Magnetic moments of Li2CdVF7 (Imma)

The starting structure is that of Na2MgScF7 (Imma), with Sc replaced by V, Mg replaced by Cd, and Na replaced by Li.

VASP relaxed the atoms and the lattice in PBE+U, with PBE PAW potentials (Li_sv, F, V_pv, Cd), a 520 eV cutoff, Gaussian smearing of 0.05 eV, U = 3.25 eV on V d and 4×4×4 k-points along the computed cell's own vectors. r2SCAN was run once at that geometry, with no U, from the same starting spins. The spins are collinear and spin–orbit coupling is left out, so no moment has an orbital part. An atom's moment is the part within a sphere round it, so the atoms' moments needn't add up to the cell's. In a test, such moments on V to Ni lay typically 0.2 to 0.4 μB from measured ordered moments. In a test, a search of spin orders like the one below ended with antiparallel spins for three in four known antiferromagnets, and with parallel ones for seven in eight ferromagnets.

Computing times, on virtual CPUs of a shared Intel Xeon server
Method | k-points | Work | Runs | Total CPU time
PBE+U (VASP) | 4×4×4 | 1 cell of 22 atoms, relaxed | 3 | 91 min
r2SCAN (VASP) | 4×4×4 | 1 cell of 22 atoms, fixed geometry | 1 | 1.7 h
A total includes any relaxation, mostly from another method's geometry, and further runs for band edges, spin states, other properties or references, whose cells and meshes can differ.

A machine-learned potential finds that the relaxed structure, once disturbed, distorts and gains about 67 meV per atom or more. The atoms moved far, or the cell changed much in shape, as it relaxed. So its bonds may not be those of the starting structure. The PBE+U formation energy is against the pure elements, each relaxed by the same method but with no U on V. It includes the fitted corrections of Wang et al. (2021) that the Materials Project uses: −0.462 eV for each F and −1.700 eV for each V. In a test on known compounds, such values lay typically 0.05 eV per atom from measured enthalpies, and over 0.18 in one case of ten. It doesn't show whether the crystal is stable against other compounds.

Property | Method and value
Net spin moment of the 22-atom cell | PBE+U gives 4.00 μB, r2SCAN gives 4.00 μB
Formation energy | PBE+U gives −2.929 eV/atom
Volume | PBE+U gives 12.99 Å³ per atom

In PBE+U the state given has parallel spins, and a gap at the computed k-points. Its spins started with sizes of 3 μB on V. The crystal was first relaxed from a start with parallel spins, and one other pattern of signs was then tried at that geometry. The first state is the one given. The other had antiparallel spins that cancel, and lay within 1 meV per atom of V of it, above or below. So small a difference leaves the true order open. The relaxation kept the symmetry of the atoms and their starting spins. Any distortions of under 0.02 Å were then averaged out.

The crystal is orthorhombic, Imma (No. 74), with a = 7.354 Å, b = 11.016 Å, c = 7.054 Å. These and the sites are of the conventional cell, and the computed one has 22 atoms.

Element | Site | Position | Spin moment in PBE+U (μB) | Spin moment in r2SCAN (μB)
Li | 4a | 0, 0, 0 | 0.00 | 0.00
Li | 4d | 1/4, 1/4, 3/4 | 0.00 | 0.00
F | 8h | 0, 0.0391, 0.2371 | 0.00 | 0.00
F | 16j | 0.1915, 0.1275, 0.5385 | 0.00 | 0.01
F | 4e | 0, 1/4, 0.0841 | 0.00 | 0.00
V | 4b | 0, 0, 1/2 | 1.89 | 1.85
Cd | 4c | 1/4, 1/4, 1/4 | 0.00 | 0.00